Computed properties of RuPt2AgAl2 (P-4m2)

RuPt2AgAl2 was modelled from RuPt2CuAl2 (P-4m2; itself made from PtAl2 by substitution) by replacing Cu by Ag.

r2SCAN: meta-GGA DFT (our DFT code), gave the structure
HSE06: hybrid DFT (our DFT code), relaxed for itself

Computing times, on virtual CPUs of a shared AMD EPYC server
Method | k-points | One run
r2SCAN (our DFT code) | 10×10×7 | 58 s on 1 CPU
mBEEF (VASP) | 10×10×7 | not given
r2SCAN+SOC (our DFT code) | 10×10×7 | 2 min on 1 CPU
HSE06 (our DFT code) | 8×8×6 | 49 s on 6 CPUs
PBEsol+DMFT (w2dynamics) | 10×10×8 | not given
One run is the wall time to compute the 6-atom cell from scratch, at fixed geometry with those k-points, plus any analysis of its bands, orbitals and charges, which differs between methods. DMFT's k-points and times are for primitive cells, which can have fewer atoms, and one run covers its bands and all the iterations of its loop.

The plasma energy is the unscreened one, from the bands' slopes on the Fermi surface, which was sampled on a fine grid of its own, and not on the k-mesh. It is not the plasmon's energy, which is shifted by transitions between bands. Among metals that have been measured, Drude fits to optical data mostly come within 10% of such values for simple and noble metals. They are up to about 40% lower for transition metals and their compounds, and lower still for strongly correlated ones. The mean over directions is a root mean square, and can be far from the value in any one direction: here the values in the basal plane and along c differ by a factor of up to 1.6. Spin-orbit coupling can matter with Pt: in tests on metals with 5d elements, it lowered the plasma energy by 5% typically and 17% at most. The resistivity is only the part that phonons cause in a perfect, ordered crystal, by the Boltzmann equation with harmonic phonons and no thermal expansion. In tests, half of 74 compounds measured 1.1 to 2 times r2SCAN's value, or 1.2 to 2.1 times PBEsol's, in part from their defects. A quarter measured more, carbides often several times as much, and a few about a third less than was computed. Spin-orbit coupling is left out, and can matter with Pt: in tests with Ta, W, Re, Ir and Pt, leaving it out put the resistivity 4 to 36% low. The mean over directions is the inverse of the mean conductivity, and is near a polycrystal's value. HSE06 tends to make a metal's bands too wide and its moments too large, so a GGA is often nearer to measurement.

The crystal is tetragonal (P-4m2). Its primitive cell in extended XYZ format, in Å:
6
Lattice="4.1369 0 0 0 4.1369 0 0 0 6.1338" pbc="T T T"
Al 2.068 2.068 3.067
Al 0 0 3.067
Ag 0 0 0
Ru 2.068 2.068 0
Pt 2.068 0 4.467
Pt 0 2.068 1.667

Property | Method and value
Formation energy (eV/atom) | r2SCAN gives −0.240, HSE06 gives −0.214
Volume per atom (Å³) | r2SCAN gives 17.50, HSE06 gives 17.44
Resistivity from phonons at 300 K (mean over directions), in μΩ cm | r2SCAN gives 27.2
Drude plasma energy (mean over directions), in eV | r2SCAN gives 3.16

It has no band gap in r2SCAN. It has none in HSE06 either. Dynamical mean-field theory (PBEsol+DMFT in w2dynamics; U = 4.7 eV and J = 0.62 eV on Ru d) describes the paramagnet at 600 K. Such results depend on U and J. The paramagnet is a Fermi liquid. It has a mass enhancement of 1.4 and no large unscreened d moment.

At 0 K, r2SCAN finds no imaginary vibration in a supercell of 108 atoms.